Relaxed structures: Ba2Pd5B4

In Ba2Pd5B4, one B atom in 12 (9-fold site) was replaced by N, S or Cl. All runs used one cell of 33 atoms, in which the atoms and the lattice relaxed.

Ba2Pd5B4 (C2/m), relaxed in SOGGA (VASP):
{"group": "C2/m", "cell": {"a": 10.251, "b": 5.498, "c": 7.399, "beta": 124.88}, "sites": [["B", "4i", 0.0948, 0.5, 0.6189], ["B", "4i", 0.2243, 0, 0.3311], ["Ba", "4i", 0.2171, 0.5, 0.1247], ["Pd", "2a", 0, 0, 0], ["Pd", "8j", 0.0802, 0.2447, 0.3788]]}

Ba2Pd5B4 (C2/m), relaxed in HSE06 (our DFT code):
{"group": "C2/m", "cell": {"a": 10.304, "b": 5.659, "c": 7.619, "beta": 125.38}, "sites": [["B", "4i", 0.0956, 0.5, 0.6023], ["B", "4i", 0.2227, 0, 0.3352], ["Ba", "4i", 0.2226, 0.5, 0.1369], ["Pd", "2a", 0, 0, 0], ["Pd", "8j", 0.0771, 0.245, 0.3686]]}

N substituting for B (9-fold site) in Ba2Pd5B4 (C2/m), 1 in 12, relaxed in r2SCAN (our DFT code):
33
Lattice="-4.4957 0 6.206 5.8966 0 6.0853 5.1962 8.568 -0.0604" pbc="T T T"
Ba 1.737 2.865 0.844
B 0.806 0 2.047
Pd 4.369 4.312 2.239
Pd 4.354 7.17 2.238
B 2.464 5.713 2.406
N 2.157 0 2.49
B 3.465 5.726 3.736
Pd 1.561 4.292 3.878
Pd 6.665 7.072 3.925
Pd 1.548 7.172 3.866
Pd 1.469 1.496 3.985
B -0.115 2.914 4.131
B 5.081 5.654 4.07
Ba -1.034 0 5.348
Ba 4.218 2.842 5.267
Pd 5.955 5.647 6.102
Pd 0.759 2.921 6.162
Ba 2.459 0 6.966
Ba 2.437 5.703 6.99
B 1.545 2.943 8.228
B 6.741 5.625 8.167
Pd 5.169 7.046 8.303
Pd 5.054 1.398 8.383
Pd -0.027 1.522 8.364
Pd 5.069 4.256 8.385
B 3.164 2.855 8.552
B -1.179 0 9.538
B 4.165 2.842 9.882
B 0.485 0 9.953
Pd 2.249 1.396 10.011
Pd 2.262 4.276 10.024
Ba 4.918 5.726 11.412
Pd 1.398 0 12.274

N substituting for B (9-fold site) in Ba2Pd5B4 (C2/m), 1 in 12, relaxed in PBEsol (our DFT code):
33
Lattice="-4.4049 0 6.0851 5.8812 0 6.0418 5.1431 8.4207 -0.0217" pbc="T T T"
Ba 1.701 2.828 0.798
B 0.837 0 2.038
Pd 4.312 4.221 2.256
B 2.482 5.624 2.337
Pd 4.32 7.041 2.266
N 2.235 0 2.406
B 3.294 0 3.425
B 3.426 5.625 3.743
Pd 1.589 4.213 3.8
Pd 1.581 7.044 3.797
Pd 1.511 1.455 3.889
Pd 6.654 6.966 3.868
B 5.056 5.564 4.046
B -0.087 2.857 4.068
Ba -0.97 0 5.305
Ba 4.219 2.8 5.255
Pd 5.856 0 6.022
Pd 0.788 2.848 6.074
Pd 5.931 5.572 6.052
Ba 2.481 0 6.849
Ba 2.44 5.593 6.862
B 1.58 2.854 8.117
B 6.723 5.566 8.095
Pd 5.059 1.379 8.329
Pd -0.005 1.475 8.283
Pd 5.05 4.2 8.32
Pd 5.138 6.945 8.261
B 3.22 2.797 8.401
B 4.164 2.796 9.806
B 0.579 0 9.894
Pd 2.319 1.376 9.861
Pd 2.327 4.208 9.863
Ba 4.957 5.62 11.318

N substituting for B (9-fold site) in Ba2Pd5B4 (C2/m), 1 in 12, relaxed in SOGGA (VASP):
33
Lattice="-4.3539 0 6.0258 5.8863 0 6.0358 5.1201 8.3482 0.005" pbc="T T T"
Ba 1.689 2.813 0.777
B 0.882 0 2.047
Pd -0.8 1.366 2.284
Pd 4.294 4.178 2.276
B 2.496 5.579 2.305
Pd 4.32 6.982 2.289
B 3.293 0 3.494
Pd 1.534 1.438 3.844
Pd 1.602 4.171 3.764
B 3.406 5.58 3.755
Pd 6.654 6.91 3.849
Pd 1.594 6.982 3.764
B -0.077 2.828 4.044
B 5.043 5.52 4.049
Ba -0.943 0 5.293
Ba 4.228 2.776 5.261
Pd 5.873 0 6.025
Pd 0.808 2.812 6.038
Pd 5.928 5.536 6.043
Ba 2.502 0 6.798
Ba 2.455 5.535 6.808
B 1.609 2.807 8.075
B 6.729 5.542 8.08
Pd 0.012 1.453 8.253
B 3.263 2.769 8.336
Pd 5.06 4.17 8.307
Pd 5.132 6.895 8.258
N -2.038 0 8.382
Pd 2.36 1.366 9.794
B 4.173 2.768 9.786
Pd 2.368 4.177 9.795
B 0.635 0 9.888
Ba 4.994 5.572 11.291

N substituting for B (9-fold site) in Ba2Pd5B4 (C2/m), 1 in 12, relaxed in HSE06 (our DFT code):
33
Lattice="-4.5042 0 6.24 5.8392 0 6.0689 5.1717 8.6219 -0.0856" pbc="T T T"
Ba 1.715 2.899 0.863
B 0.776 0 2.051
Pd 4.334 4.34 2.222
Pd 4.314 7.218 2.212
B 2.422 5.749 2.42
N 2.094 0 2.53
B 3.453 5.759 3.707
Pd 1.546 4.32 3.882
Pd 6.637 7.116 3.913
Pd 1.522 7.218 3.87
Pd 1.465 1.506 3.999
B 5.064 5.684 4.042
B -0.108 2.938 4.128
Ba 4.189 2.872 5.229
Ba -1.052 0 5.313
Pd 5.902 5.684 6.086
Pd 0.731 2.938 6.171
Ba 2.406 0 7
Ba 2.383 5.723 7.018
B 6.647 5.651 8.168
B 1.475 2.971 8.254
Pd 5.091 7.097 8.277
Pd 4.982 1.404 8.366
Pd -0.081 1.525 8.362
Pd 5.001 4.282 8.376
B 3.089 2.873 8.574
B -1.207 0 9.538
B 4.121 2.863 9.862
B 0.432 0 9.969
Pd 2.189 1.403 10.024
Pd 2.214 4.302 10.036
Ba 4.857 5.75 11.384
Pd 1.322 0 12.292

S substituting for B (9-fold site) in Ba2Pd5B4 (C2/m), 1 in 12, relaxed in r2SCAN (our DFT code):
33
Lattice="-4.4521 0 6.3708 5.8815 0 6.2819 5.1668 8.4075 -0.0444" pbc="T T T"
Ba 1.676 2.902 0.792
Pd -0.782 1.405 2.349
Pd 4.291 4.147 2.342
Pd 4.385 7.002 2.305
B 0.869 0 2.454
B 2.409 5.577 2.506
B 3.458 5.605 3.808
Pd 1.617 1.385 4.041
Pd 1.571 4.133 3.986
Pd 1.532 7.016 3.964
Pd 6.783 7.022 3.996
B 3.392 0 4.053
B -0.11 2.857 4.242
B 5.057 5.55 4.198
Ba -0.902 0 5.191
Ba 4.217 2.781 5.481
Pd 5.869 5.598 6.315
Pd -4.434 0 6.369
Pd 0.703 2.81 6.36
Ba 2.39 5.505 7.119
Ba 2.406 0 7.202
S -2.035 0 7.807
B 1.498 2.759 8.508
B 6.665 5.648 8.464
Pd -0.164 1.398 8.729
Pd 5.006 4.26 8.669
Pd 5.003 7.009 8.684
B 3.124 2.83 8.832
B 4.173 2.803 10.134
Pd 2.247 1.392 10.29
Pd 2.285 4.274 10.312
B 0.577 0 10.646
Ba 4.932 5.626 11.807

S substituting for B (9-fold site) in Ba2Pd5B4 (C2/m), 1 in 12, relaxed in PBEsol (our DFT code):
33
Lattice="-4.4112 0 6.2534 5.8429 0 6.1769 5.127 8.3024 -0.0382" pbc="T T T"
Ba 1.654 2.871 0.758
Pd 4.242 4.095 2.334
Pd 4.321 6.904 2.282
B 0.847 0 2.4
B 2.419 5.523 2.412
B 3.405 5.538 3.79
Pd 1.623 1.392 3.944
Pd 1.578 4.097 3.887
Pd 1.542 6.931 3.879
Pd 6.75 6.911 3.906
B 3.356 0 3.98
B 5.025 5.478 4.134
B -0.102 2.824 4.172
Ba -0.85 0 5.112
Ba 4.203 2.748 5.416
Pd 5.836 5.529 6.212
Pd -4.342 0 6.277
Pd 0.709 2.773 6.25
Ba 2.369 5.432 6.973
Ba 2.386 0 7.05
S -2.006 0 7.665
B 6.615 5.578 8.315
B 1.488 2.724 8.353
Pd 5.037 1.398 8.497
Pd 4.958 4.208 8.549
Pd -0.181 1.377 8.602
B 3.135 2.779 8.627
Pd 4.946 6.925 8.563
B 4.12 2.765 10.006
Pd 2.258 1.372 10.094
Pd 2.294 4.205 10.102
B 0.593 0 10.468
Ba 4.919 5.555 11.631

S substituting for B (9-fold site) in Ba2Pd5B4 (C2/m), 1 in 12, relaxed in SOGGA (VASP):
33
Lattice="-4.3903 0 6.1954 5.8431 0 6.1391 5.1167 8.2556 -0.0282" pbc="T T T"
Ba 1.651 2.854 0.742
Pd 4.233 4.073 2.336
Pd 4.307 6.862 2.281
B 0.839 0 2.371
B 2.433 5.495 2.369
Pd 1.582 4.079 3.842
B 3.384 5.508 3.791
Pd 1.551 6.894 3.841
Pd 1.629 1.396 3.898
Pd 6.746 6.859 3.869
B 3.345 0 3.965
B -0.1 2.809 4.141
B 5.017 5.447 4.113
Ba -0.821 0 5.079
Ba 4.209 2.733 5.395
Pd -4.294 0 6.23
Pd 0.726 2.756 6.202
Pd 5.843 5.5 6.174
Ba 2.377 5.401 6.909
Ba 2.397 0 6.983
S -1.974 0 7.614
B 1.501 2.709 8.289
B 6.618 5.546 8.261
Pd 5.033 1.393 8.449
Pd -0.169 1.37 8.547
B 3.16 2.76 8.536
Pd 4.959 4.182 8.503
Pd 4.947 6.886 8.518
Pd 2.278 1.362 10.008
B 4.11 2.748 9.958
Pd 2.308 4.176 10.01
B 0.611 0 10.396
Ba 4.935 5.523 11.562

S substituting for B (9-fold site) in Ba2Pd5B4 (C2/m), 1 in 12, relaxed in HSE06 (our DFT code):
33
Lattice="-4.4485 0 6.4049 5.8382 0 6.2886 5.1433 8.4236 -0.0581" pbc="T T T"
Ba 1.661 2.911 0.817
Pd 4.265 4.158 2.334
Pd 4.356 7.022 2.302
Pd -0.787 1.402 2.361
B 0.865 0 2.463
B 2.374 5.574 2.535
B 3.451 5.622 3.796
B 3.372 0 4.035
Pd 1.587 1.376 4.048
Pd 1.562 4.137 4.015
Pd 1.514 7.026 3.973
Pd 6.73 7.048 3.99
B 5.035 5.56 4.201
B -0.108 2.864 4.259
Ba -0.927 0 5.211
Ba 4.19 2.776 5.456
Pd 5.828 5.605 6.323
Pd -4.432 0 6.402
Pd 0.684 2.818 6.381
Ba 2.374 0 7.233
Ba 2.355 5.513 7.164
S -2.035 0 7.855
B 1.457 2.759 8.543
B 6.6 5.664 8.485
Pd -0.19 1.397 8.738
Pd 4.96 4.266 8.681
Pd 4.953 7.026 8.68
B 3.069 2.849 8.881
B 4.145 2.802 10.142
Pd 2.209 1.397 10.319
Pd 2.256 4.286 10.362
B 0.554 0 10.665
Ba 4.885 5.647 11.803

Cl substituting for B (9-fold site) in Ba2Pd5B4 (C2/m), 1 in 12, relaxed in r2SCAN (our DFT code):
33
Lattice="-4.5059 0 6.3795 5.911 0 6.2612 5.2084 8.4147 -0.0591" pbc="T T T"
Ba 1.688 2.907 0.809
Pd 4.328 4.139 2.33
Pd 4.413 6.962 2.276
B 0.708 0 2.503
B 2.428 5.605 2.523
B 3.486 5.589 3.815
Pd 6.823 7.041 3.918
Pd 1.615 1.373 3.977
Pd 1.583 4.136 3.984
Pd 1.549 7.025 4.003
B 3.401 0 4.063
B -0.108 2.858 4.23
B 5.1 5.556 4.171
Ba -0.901 0 5.136
Ba 4.24 2.795 5.46
Pd 5.786 0 6.265
Pd 5.898 5.608 6.294
Pd 0.689 2.807 6.353
Ba 2.391 5.508 7.129
Ba 2.398 0 7.203
Cl -2.079 0 7.671
B 1.501 2.779 8.52
B 6.709 5.636 8.461
Pd 5.115 1.453 8.596
Pd -0.115 1.417 8.741
Pd 5.03 4.276 8.651
Pd 5.094 6.997 8.682
B 3.131 2.81 8.844
B 4.188 2.826 10.135
Pd 2.251 1.39 10.323
Pd 2.286 4.279 10.304
B 0.533 0 10.592
Ba 4.942 5.62 11.781

Cl substituting for B (9-fold site) in Ba2Pd5B4 (C2/m), 1 in 12, relaxed in PBEsol (our DFT code):
33
Lattice="-4.4423 0 6.2553 5.8758 0 6.1735 5.159 8.3008 -0.0409" pbc="T T T"
Ba 1.663 2.88 0.774
Pd 4.269 4.083 2.34
Pd 4.364 6.873 2.269
B 0.76 0 2.437
B 2.438 5.534 2.431
B 3.432 5.526 3.803
Pd 1.634 1.379 3.912
Pd 1.591 4.095 3.895
Pd 1.572 6.932 3.908
Pd 6.793 6.922 3.871
B 3.369 0 3.991
B 5.065 5.481 4.123
B -0.094 2.82 4.164
Ba -0.832 0 5.071
Ba 4.229 2.756 5.411
Pd 5.8 0 6.181
Pd 5.857 5.536 6.216
Pd 0.698 2.765 6.257
Ba 2.38 5.421 6.988
Ba 2.4 0 7.064
Cl -2.081 0 7.527
B 6.665 5.559 8.325
B 1.506 2.741 8.366
Pd 5.081 1.428 8.483
Pd -0.124 1.387 8.622
B 3.155 2.767 8.645
Pd 4.986 4.218 8.555
Pd 5.035 6.914 8.582
B 4.149 2.774 10.017
Pd 2.289 1.368 10.123
Pd 2.308 4.206 10.109
B 0.577 0 10.418
Ba 4.945 5.545 11.625

Cl substituting for B (9-fold site) in Ba2Pd5B4 (C2/m), 1 in 12, relaxed in SOGGA (VASP):
33
Lattice="-4.419 0 6.2033 5.8708 0 6.1405 5.1449 8.2523 -0.0314" pbc="T T T"
Ba 1.656 2.867 0.759
Pd 4.255 4.059 2.347
Pd 4.351 6.832 2.271
B 0.773 0 2.408
B 2.449 5.504 2.39
B 3.411 5.498 3.804
Pd 6.785 6.872 3.849
Pd 1.64 1.381 3.88
Pd 1.594 4.076 3.856
Pd 1.579 6.893 3.87
B 3.358 0 3.975
B -0.091 2.807 4.136
B 5.054 5.446 4.104
Ba -0.803 0 5.04
Ba 4.229 2.738 5.395
Pd 5.826 0 6.157
Pd 0.705 2.748 6.216
Pd 5.85 5.504 6.184
Ba 2.382 5.386 6.93
Ba 2.41 0 7.003
Cl -2.059 0 7.472
B 1.516 2.724 8.307
B 6.661 5.528 8.276
Pd 5.077 1.421 8.443
Pd 4.981 4.193 8.518
Pd 5.027 6.876 8.54
Pd -0.118 1.376 8.572
B 3.175 2.749 8.562
Pd 2.305 1.359 10.042
B 4.136 2.755 9.976
Pd 2.32 4.176 10.028
B 0.595 0 10.355
Ba 4.955 5.515 11.567

Cl substituting for B (9-fold site) in Ba2Pd5B4 (C2/m), 1 in 12, relaxed in HSE06 (our DFT code):
33
Lattice="-4.4881 0 6.4084 5.8553 0 6.2668 5.1717 8.4715 -0.0708" pbc="T T T"
Ba 1.668 2.922 0.844
Pd 4.283 4.167 2.314
Pd 4.36 7.013 2.272
B 0.671 0 2.514
B 2.387 5.626 2.557
B 3.479 5.637 3.797
Pd 6.745 7.105 3.904
Pd 1.573 1.367 3.975
Pd 1.581 4.153 4.018
Pd 1.531 7.066 4.012
B 3.383 0 4.056
B -0.094 2.867 4.238
B 5.078 5.604 4.167
Ba -0.929 0 5.148
Ba 4.206 2.803 5.43
Pd 5.724 0 6.282
Pd 5.851 5.64 6.3
Pd 0.679 2.831 6.37
Ba 2.357 0 7.226
Ba 2.351 5.55 7.182
Cl -2.039 0 7.723
B 6.628 5.685 8.486
Pd 5.043 1.458 8.61
B 1.456 2.787 8.556
Pd -0.134 1.427 8.739
Pd 4.966 4.305 8.651
Pd 5.037 7.045 8.668
B 3.07 2.846 8.894
B 4.162 2.835 10.135
Pd 2.214 1.406 10.35
Pd 2.265 4.319 10.355
B 0.521 0 10.61
Ba 4.89 5.668 11.767
